Tetragonal MnFeHfGa2 from first principles

This crystal was built from MnFeHfSi2 (I-4m2) by replacing Si by Ga.

Method
PBEsol: plane-wave DFT (VASP), gave the structure
HSE06: hybrid DFT (our DFT code), relaxed for itself

Computing times, on virtual CPUs of a shared AMD EPYC server
Method | k-points | One run
PBEsol (VASP) | 10×10×10 | not given
r2SCAN (our DFT code) | 10×10×10 | 1.8 min on 1 CPU
HSE06 (our DFT code) | 8×8×8 | 89 s on 8 CPUs
PBEsol+DMFT (w2dynamics) | 14×14×14 | not given
One run is the wall time to compute the 5-atom cell from scratch, at fixed geometry with those k-points, plus any analysis of its bands, orbitals and charges, which differs between methods. DMFT's k-points and times are for primitive cells, which can have fewer atoms, and one run covers its bands and all the iterations of its loop.

A machine-learned potential finds that this structure, once disturbed, distorts and gains at least 33 meV per atom. The formation energy's elemental references include antiferromagnetic fcc Mn. The anisotropy is the energy with the spins across an axis, as a mean over such directions, less that with them along it. Here that axis is the crystal's main axis of symmetry. It is the spin-orbit part alone, with no dipolar or shape energy, for a perfectly ordered crystal at 0 K, from the magnetic force theorem on a finer k-mesh than the one listed (in the first method, 18×18×18). In tests on 17 metals, PBEsol gave the measured sign for 16, but came within a factor of two for only 10. HSE06 tends to make a metal's bands too wide and its moments too large, so a GGA is often nearer to measurement. Bulk MnFeHfGa2 was computed with parallel spins. At its relaxed geometry under PBEsol, one antiparallel start ends within 15 meV per magnetic atom, so the true order is left open.

Structure
{"space_group": "I-4m2 (No. 119)", "abc_angstrom": [3.664, 3.664, 10.963], "angles": [90, 90, 90], "sites": [["Ga", "4e", 0, 0, 0.3912], ["Mn", "2c", 0, 0.5, 0.25], ["Fe", "2d", 0.5, 0, 0.25], ["Hf", "2a", 0, 0, 0]]}

Stability
At 0 K, PBEsol in our DFT code finds it unstable against strain.

Properties
Method | Formation energy (eV/atom) | Spin moment per atom (μB) | Volume per atom (Å³) | Magnetocrystalline anisotropy (positive for an easy axis), in meV/atom
PBEsol | −0.222 | 0.79 | 14.72 | 0.332
HSE06 | n/a | 1.33 | n/a | n/a

It has no band gap in PBEsol, and the states at the Fermi level are mainly Fe d, Mn d and Hf d. It has none in HSE06 either. In our DFT code, PBEsol gives a magnetocrystalline anisotropy (positive for an easy axis) of 0.369 meV/atom. r2SCAN in our DFT code disagrees on the magnetocrystalline anisotropy (positive for an easy axis), giving 0.431 meV/atom. Dynamical mean-field theory (PBEsol+DMFT in w2dynamics; U = 6.6 eV and J = 0.82 eV on Fe d; U = 6 eV and J = 0.76 eV on Mn d) describes the paramagnet at 600 K. Such results depend on U and J. The paramagnet is a bad metal, in which d electrons of Mn scatter too strongly to form quasiparticles, so it has no mass enhancement. It has unscreened d moments of up to 2.7 μB.